Relaxed structures: ZnTe

Films of ZnTe with (110) faces were cut to different thicknesses. Each has the bulk's composition, and bare surfaces. The in-plane lattice was held at the bulk's, and all atoms relaxed.

The (110) surface of ZnTe (F-43m), 4.4 Å film, relaxed in r2SCAN (VASP):
4
Lattice="6.1126 0 0 0 4.3223 0 0 0 15.1849" pbc="T T F"
Te 4.814 0 6.295
Zn 5.883 2.161 7.266
Zn 2.826 0 7.919
Te 1.758 2.161 8.89

The (110) surface of ZnTe (F-43m), 8.7 Å film, relaxed in r2SCAN (VASP):
8
Lattice="6.1126 0 0 0 4.3223 0 0 0 19.5548" pbc="T T F"
Te 4.603 0 6.325
Zn 5.799 2.161 7.1
Zn 3.213 0 8.551
Te 1.667 2.161 8.767
Te 4.723 0 10.788
Zn 0.157 2.161 11.004
Zn 2.743 0 12.455
Te 1.546 2.161 13.23

The (110) surface of ZnTe (F-43m), 13.1 Å film, relaxed in r2SCAN (VASP):
12
Lattice="6.1126 0 0 0 4.3223 0 0 0 23.9247" pbc="T T F"
Te 4.551 0 6.364
Zn 5.758 2.161 7.11
Zn 3.175 0 8.605
Te 1.633 2.161 8.767
Te 4.663 0 10.835
Zn 0.086 2.161 10.939
Zn 3.143 0 12.986
Te 1.607 2.161 13.089
Te 4.689 0 15.157
Zn 0.118 2.161 15.319
Zn 2.701 0 16.815
Te 1.495 2.161 17.561

The (110) surface of ZnTe (F-43m), 17.5 Å film, relaxed in r2SCAN (VASP):
16
Lattice="6.1126 0 0 0 4.3223 0 0 0 28.2946" pbc="T T F"
Te 4.522 0 6.39
Zn 5.733 2.161 7.125
Zn 3.161 0 8.644
Te 1.614 2.161 8.776
Te 4.642 0 10.873
Zn 0.066 2.161 10.938
Zn 3.121 0 13.035
Te 1.592 2.161 13.089
Te 4.648 0 15.205
Zn 0.064 2.161 15.26
Zn 3.122 0 17.357
Te 1.586 2.161 17.422
Te 4.67 0 19.518
Zn 0.105 2.161 19.651
Zn 2.677 0 21.17
Te 1.466 2.161 21.905
